Monoclinic Lu3Pd6Ag2Au from first principles

Lu3Pd6Ag2Au was derived from ScPd2Ag (P4/mmm) by replacing Sc by Lu, then replacing 33.3% of the Ag by Au in an ordered pattern.

Method
Our DFT code relaxed the cell in r2SCAN, with our DFT code's soft PAW datasets, plane waves to 500 eV, Gaussian smearing of 0.1 eV. A copy was also relaxed with the hybrid HSE06 (our DFT code), PBEsol (our DFT code) and the machine-learned potential PET-OMat-S.

Computing times, on virtual CPUs of a shared AMD EPYC server
Method | k-points | One run
r2SCAN (our DFT code) | 6×6×5 | 2.8 min on 1 CPU
PBEsol (our DFT code) | 6×6×5 | 1.7 min on 1 CPU
MS-B86bl (VASP) | 6×6×5 | not given
r2SCAN+SOC (our DFT code) | 6×6×5 | 2 min on 4 CPUs
HSE06 (our DFT code) | 6×6×5 | 1.7 min on 12 CPUs
HSE12s (our DFT code) | 6×6×5 | 2.4 min on 12 CPUs
PET-OMat-S | n/a | under 1 s on 1 CPU
One run is the wall time to compute the 12-atom cell from scratch, at fixed geometry with those k-points, plus any analysis of its bands, orbitals and charges, which differs between methods.

HSE06 tends to make a metal's bands too wide and its moments too large, so a GGA is often nearer to measurement. The density of states is a broadened average over interpolated bands, and can be 20% or more from the value at the Fermi level itself.

Structure
Monoclinic, C2/m (No. 12), with a = 9.824 Å, b = 5.925 Å, c = 7.106 Å, β = 93.6°
Lu 4i (0.164, 0, 0.169), 2d (0, 1/2, 1/2)
Pd 8j (0.415, 0.250, 0.166), 4f (1/4, 1/4, 1/2)
Au 2c (0, 0, 1/2)
Ag 4i (0.665, 0, 0.164)

Stability
At 0 K, r2SCAN finds no imaginary vibration at the zone centre.

Properties
Property | r2SCAN | HSE06 | PBEsol | PET-OMat-S
Formation energy (eV/atom) | −0.807 | −0.911 | −0.789 | −0.821
Volume per atom (Å³) | 17.20 | 17.43 | 16.78 | 17.52
Bulk modulus (GPa) | n/a | n/a | 147 | 122
Density of states within 0.4 eV of E_F (states/eV per atom) | 0.30 | 0.26 | 0.32 | n/a
Shear modulus (GPa) | n/a | n/a | 57 | 51
Debye temperature from elasticity (K) | n/a | n/a | 272 | 259

It has no band gap in r2SCAN. It has none in HSE06 or HSE12s either.